Relaxed structures from a DFT study of a vacancy on O's site in GeO2 (P42/mnm)

They can include metastable forms, forms that only their symmetry keeps from distorting, and reference structures, such as a clean host or a free molecule. Many lattices were held, and may come from another functional.

A supercell with the defect (24 Ge and 47 O atoms, charge +2), relaxed in r2SCAN:
71
Lattice="-8.8416 0 0 0 -8.8416 0 -4.4208 -4.4208 8.6625" pbc="T T T"
O -1.373 -5.75 -0.001
Ge -4.392 -4.395 -0.001
Ge -0.001 -4.426 -0.001
O -7.501 -3.068 -0.001
O -3.077 -3.081 -0.001
Ge -0.159 -0.163 -0.001
O -5.337 -7.98 1.428
O -0.782 -7.939 1.391
Ge -2.218 -6.621 1.438
O -7.977 -5.343 1.428
O -3.607 -5.305 1.438
O -5.3 -3.609 1.438
O -0.851 -3.576 1.443
Ge -6.617 -2.221 1.438
O -3.572 -0.855 1.443
O -7.934 -0.784 1.391
Ge -2.236 -2.239 1.453
Ge -6.518 -6.522 1.594
O -10.176 -10.18 2.84
O -5.769 -10.204 2.879
Ge -8.812 -8.815 2.872
Ge -4.428 -8.849 2.891
O -7.455 -7.458 2.897
O -3.069 -7.496 2.873
O -10.201 -5.772 2.879
Ge -8.845 -4.432 2.891
Ge -4.391 -4.395 2.912
O -7.492 -3.073 2.873
O -3.066 -3.071 2.878
O -5.723 -5.726 2.98
O -7.959 -9.681 4.308
O -3.554 -9.702 4.325
O -9.678 -7.962 4.308
O -5.278 -7.978 4.336
Ge -2.212 -6.636 4.33
O -7.975 -5.282 4.336
O -9.699 -3.558 4.325
Ge -6.632 -2.215 4.33
Ge -2.192 -2.196 4.278
Ge -6.613 -6.617 4.383
O -3.537 -5.261 4.353
O -5.257 -3.541 4.353
O -10.143 -10.148 5.681
Ge -8.812 -8.816 5.749
O -5.78 -10.193 5.782
Ge -4.424 -8.852 5.77
O -7.488 -7.491 5.782
O -3.072 -7.494 5.788
O -10.189 -5.784 5.782
O -5.756 -5.759 5.821
Ge -8.849 -4.428 5.77
Ge -4.391 -4.395 5.788
O -7.49 -3.075 5.787
O -3.034 -3.038 5.764
Ge -10.939 -10.943 7.066
O -9.76 -12.402 7.233
Ge -6.638 -11.041 7.223
O -12.397 -9.762 7.233
O -8.026 -9.725 7.223
O -9.722 -8.031 7.223
O -5.272 -7.996 7.218
Ge -6.656 -6.66 7.208
Ge -11.038 -6.642 7.223
O -7.993 -5.276 7.218
O -5.202 -12.358 7.27
O -12.356 -5.207 7.269
O -7.485 -11.925 8.661
O -10.309 -10.313 8.662
O -10.168 -5.798 8.662
O -5.833 -5.837 8.662
Ge -8.843 -4.425 8.662

A supercell with the defect (64 Ge and 127 O atoms, charge +2), relaxed in r2SCAN:
191
Lattice="-8.8416 -8.8416 0 8.8416 -8.8416 0 0 -8.8416 11.55" pbc="T T T"
O -1.353 -14.597 0
Ge 0.003 -13.262 0
O -3.066 -11.908 0
O 1.358 -11.936 0
O -5.756 -10.194 0
O -1.356 -10.197 0
O 3.072 -10.214 0
Ge -4.42 -8.839 0
Ge -0.001 -8.843 0
Ge 4.415 -8.849 0
O -3.095 -7.484 0
O 1.35 -7.492 0
O 5.8 -7.51 0
O -5.891 -5.891 0
O -1.373 -5.769 0
O 3.07 -5.772 0
Ge -4.391 -4.391 0
Ge -0.007 -4.427 0
Ge 4.42 -4.421 0
O -3.081 -3.081 0
O 1.332 -3.042 0
O -1.416 -1.416 0
Ge -0.165 -0.165 0
O -0.78 -16.78 1.395
Ge -2.217 -15.454 1.439
O 0.865 -14.19 1.432
O -3.562 -14.12 1.44
O -5.278 -12.403 1.44
O -0.839 -12.418 1.447
O 3.54 -12.447 1.44
Ge -6.613 -11.059 1.439
Ge -2.21 -11.051 1.443
Ge 2.201 -11.054 1.445
O -3.577 -9.681 1.447
O 0.854 -9.709 1.441
O 5.28 -9.716 1.441
O -7.939 -9.622 1.395
O -5.348 -7.976 1.432
O -0.867 -7.987 1.441
O 3.569 -7.987 1.439
Ge -2.212 -6.641 1.445
Ge 2.21 -6.632 1.435
O -3.605 -5.302 1.44
O 0.854 -5.273 1.439
O -0.874 -3.562 1.441
Ge 6.601 -11.082 1.47
Ge 2.321 -15.362 1.603
Ge 0.018 -17.665 2.887
O -3.041 -16.347 2.872
O 1.378 -16.306 2.905
O -1.34 -14.622 2.882
Ge -4.419 -13.261 2.884
Ge -0.004 -13.269 2.902
Ge 4.451 -13.232 2.915
O -7.505 -11.883 2.872
O -3.067 -11.909 2.878
O 1.361 -11.937 2.885
O 5.776 -11.908 2.904
O -5.781 -10.181 2.882
O -1.353 -10.195 2.881
O 3.074 -10.208 2.882
O 7.503 -10.18 2.865
Ge -4.427 -8.846 2.902
Ge -0.001 -8.843 2.884
Ge 4.423 -8.844 2.882
O -3.095 -7.481 2.885
O 1.351 -7.491 2.873
O -1.367 -5.767 2.882
O 3.072 -5.77 2.871
Ge -0.003 -4.419 2.882
O 3.111 -14.572 2.989
O 0.867 -18.526 4.324
O -0.843 -16.816 4.324
O 3.558 -16.82 4.344
Ge -2.207 -15.473 4.33
O -3.555 -14.119 4.32
O 0.863 -14.125 4.344
O 5.295 -14.108 4.347
O -5.277 -12.396 4.32
O -0.857 -12.404 4.334
O 3.575 -12.388 4.347
O 7.982 -12.394 4.324
Ge -2.209 -11.051 4.325
Ge 2.211 -11.053 4.334
Ge -6.631 -11.048 4.33
Ge 6.651 -11.032 4.345
O -3.563 -9.699 4.334
O 0.858 -9.705 4.324
O 5.29 -9.701 4.324
O -0.863 -7.984 4.324
O 3.569 -7.983 4.318
Ge -2.211 -6.631 4.334
Ge 2.214 -6.627 4.3
O 0.858 -5.273 4.318
Ge 2.209 -15.475 4.405
O -5.767 -14.608 5.741
O 1.349 -7.493 5.74
O -1.343 -19.026 5.782
O 3.067 -19.029 5.775
Ge 0 -17.683 5.783
O -3.065 -16.334 5.77
O 1.349 -16.334 5.809
O -1.346 -14.616 5.775
O 3.075 -14.608 5.809
Ge -4.41 -13.251 5.76
Ge -0.002 -13.259 5.784
Ge 4.432 -13.251 5.79
O -7.492 -11.907 5.77
O -3.06 -11.901 5.77
O 1.35 -11.907 5.78
O 5.782 -11.901 5.78
O -1.343 -10.184 5.769
O 3.067 -10.187 5.775
Ge -4.417 -8.844 5.784
Ge 0 -8.841 5.767
Ge 4.424 -8.844 5.766
O -3.065 -7.492 5.78
O -1.346 -5.774 5.775
Ge -0.002 -4.417 5.766
Ge -6.633 -15.475 7.145
O -0.857 -21.246 7.216
Ge -2.209 -19.892 7.225
Ge 2.211 -19.894 7.216
O -3.563 -18.541 7.216
O 0.858 -18.547 7.226
O -5.284 -16.82 7.206
O -0.863 -16.825 7.226
O 3.569 -16.824 7.232
Ge -2.211 -15.473 7.216
Ge 2.214 -15.469 7.25
Ge 6.635 -15.473 7.22
O -7.979 -14.126 7.206
O -3.547 -14.108 7.203
O 0.859 -14.114 7.232
O 5.287 -14.119 7.23
O -5.266 -12.388 7.203
O -0.859 -12.394 7.226
O 3.564 -12.396 7.23
Ge -2.191 -11.033 7.205
Ge 2.21 -11.049 7.22
O -3.552 -9.701 7.226
O 0.867 -9.685 7.226
O -0.843 -7.974 7.226
Ge -0.004 -22.11 8.648
Ge -4.427 -17.688 8.648
O -7.464 -16.306 8.645
O -5.731 -14.572 8.561
Ge -4.391 -13.232 8.635
O -3.066 -11.908 8.646
O -3.067 -20.751 8.672
O 1.361 -20.778 8.665
O 3.074 -19.05 8.669
O -1.353 -19.036 8.669
Ge -0.001 -17.684 8.666
Ge 4.423 -17.686 8.668
O -3.095 -16.323 8.665
O 1.351 -16.333 8.677
O 5.8 -16.347 8.678
O -1.367 -14.609 8.669
O 3.072 -14.611 8.679
O 7.502 -14.622 8.669
Ge -0.003 -13.26 8.668
Ge 4.423 -13.261 8.666
O 1.337 -11.883 8.678
O -1.339 -10.18 8.686
O 3.061 -10.181 8.668
Ge 0.018 -8.824 8.663
Ge -6.521 -15.362 9.947
O 0.865 -23.032 10.118
O -0.839 -21.26 10.103
O 3.54 -21.288 10.11
Ge -2.21 -19.893 10.107
Ge 2.201 -19.896 10.105
O 0.854 -18.55 10.11
O 5.28 -18.557 10.109
O -3.577 -18.522 10.103
O -5.349 -16.818 10.118
O -0.867 -16.829 10.109
O 3.569 -16.829 10.111
Ge -2.212 -15.482 10.105
Ge 2.21 -15.473 10.115
Ge 6.625 -15.454 10.112
O -3.605 -14.144 10.11
O 0.854 -14.115 10.111
O 5.28 -14.12 10.111
O -0.874 -12.403 10.109
O 3.563 -12.403 10.111
Ge -2.241 -11.082 10.08
Ge 2.229 -11.059 10.111
O 8.061 -16.78 10.155
O 0.903 -9.622 10.155

A supercell with the defect (24 Ge and 47 O atoms, charge +2), relaxed in HSE06:
71
Lattice="-8.834 0 0 0 -8.834 0 -4.417 -4.417 8.6365" pbc="T T T"
O -3.062 -7.493 0
O -5.889 -5.889 0
O -1.372 -5.747 0
Ge -4.386 -4.387 0
Ge 0 -4.421 0
O -7.493 -3.062 0
O -3.074 -3.074 0
O -5.747 -1.372 0
O -1.415 -1.415 0
Ge -0.166 -0.166 0
Ge -4.42 -0.001 0
O -5.334 -7.969 1.426
O -0.782 -7.933 1.387
Ge -2.216 -6.613 1.435
O -7.97 -5.335 1.426
O -3.605 -5.296 1.434
O -5.294 -3.604 1.435
O -0.85 -3.573 1.439
Ge -6.612 -2.217 1.435
O -3.572 -0.85 1.439
O -7.932 -0.781 1.386
Ge -2.235 -2.235 1.451
Ge -6.509 -6.51 1.595
O -10.171 -10.171 2.832
O -5.766 -10.193 2.871
Ge -8.805 -8.805 2.863
Ge -4.425 -8.838 2.883
O -3.067 -7.485 2.866
O -7.446 -7.446 2.886
O -10.194 -5.766 2.871
Ge -8.838 -4.425 2.883
Ge -4.387 -4.387 2.905
O -7.485 -3.066 2.866
O -3.064 -3.065 2.871
O -5.718 -5.718 2.974
O -7.953 -9.668 4.294
O -3.553 -9.691 4.312
O -9.668 -7.953 4.295
O -5.274 -7.97 4.324
Ge -2.21 -6.627 4.318
O -7.97 -5.274 4.324
O -3.536 -5.251 4.342
O -9.691 -3.553 4.313
O -5.25 -3.536 4.342
Ge -6.627 -2.21 4.318
Ge -2.191 -2.191 4.266
Ge -6.608 -6.608 4.371
O -10.134 -10.135 5.662
Ge -8.804 -8.804 5.732
O -5.776 -10.183 5.766
Ge -4.42 -8.842 5.754
O -7.482 -7.481 5.766
O -3.068 -7.484 5.771
O -10.183 -5.777 5.766
O -5.754 -5.754 5.805
Ge -8.842 -4.421 5.754
Ge -4.388 -4.388 5.773
O -7.483 -3.068 5.771
O -3.029 -3.029 5.751
Ge -10.927 -10.927 7.042
O -9.752 -12.387 7.211
Ge -6.633 -11.03 7.202
O -12.386 -9.751 7.211
O -8.021 -9.712 7.202
O -9.712 -8.023 7.202
O -5.267 -7.989 7.197
Ge -6.652 -6.653 7.186
Ge -11.03 -6.634 7.202
O -7.989 -5.268 7.197
O -12.35 -5.199 7.25
O -5.198 -12.349 7.25

A supercell with the defect (24 Ge and 47 O atoms, charge +2), relaxed in PBEsol:
71
Lattice="-8.8986 0 0 0 -8.8986 0 -4.4493 -4.4493 8.7285" pbc="T T T"
O -3.082 -7.55 0
O -5.923 -5.923 0
O -1.387 -5.784 0
Ge -0.001 -4.451 0
Ge -4.425 -4.425 0
O -7.55 -3.082 0.001
O -3.097 -3.098 0
O -5.783 -1.387 0
O -1.423 -1.423 0
Ge -0.159 -0.159 0
Ge -4.451 -0.001 0
O -5.373 -8.03 1.439
O -0.783 -7.983 1.402
Ge -2.233 -6.661 1.45
O -8.031 -5.375 1.439
Ge -6.66 -2.233 1.45
O -7.982 -0.781 1.402
O -3.636 -5.339 1.451
O -5.337 -3.634 1.451
O -0.856 -3.598 1.455
Ge -2.251 -2.252 1.465
O -3.597 -0.855 1.455
Ge -6.56 -6.561 1.607
O -5.808 -10.269 2.902
O -10.245 -10.245 2.861
Ge -8.87 -8.869 2.894
Ge -4.458 -8.902 2.914
O -7.502 -7.501 2.921
O -3.088 -7.541 2.896
O -10.27 -5.808 2.902
Ge -8.902 -4.459 2.914
Ge -4.421 -4.421 2.934
O -7.541 -3.088 2.896
O -3.086 -3.088 2.901
O -5.763 -5.761 3.005
O -8.012 -9.739 4.341
O -9.739 -8.012 4.341
Ge -2.207 -2.207 4.311
O -3.579 -9.761 4.358
O -5.311 -8.028 4.371
Ge -6.656 -6.657 4.418
Ge -2.227 -6.677 4.364
O -8.029 -5.312 4.371
O -3.562 -5.29 4.387
O -9.761 -3.58 4.358
O -5.289 -3.562 4.387
Ge -6.676 -2.227 4.364
O -10.211 -10.212 5.724
O -5.82 -10.257 5.826
Ge -8.87 -8.87 5.794
Ge -4.453 -8.908 5.815
O -7.537 -7.535 5.828
O -3.092 -7.538 5.833
O -10.257 -5.821 5.827
Ge -8.908 -4.453 5.815
Ge -4.42 -4.42 5.835
O -7.537 -3.092 5.832
O -3.051 -3.052 5.808
O -5.796 -5.796 5.868
Ge -11.01 -11.01 7.122
O -9.825 -12.481 7.29
O -5.231 -12.432 7.327
Ge -6.682 -11.11 7.279
O -12.479 -9.822 7.289
O -8.083 -9.786 7.278
O -9.788 -8.085 7.277
O -5.304 -8.046 7.274
Ge -11.11 -6.682 7.279
Ge -6.701 -6.701 7.264
O -8.047 -5.305 7.274
O -12.433 -5.233 7.326
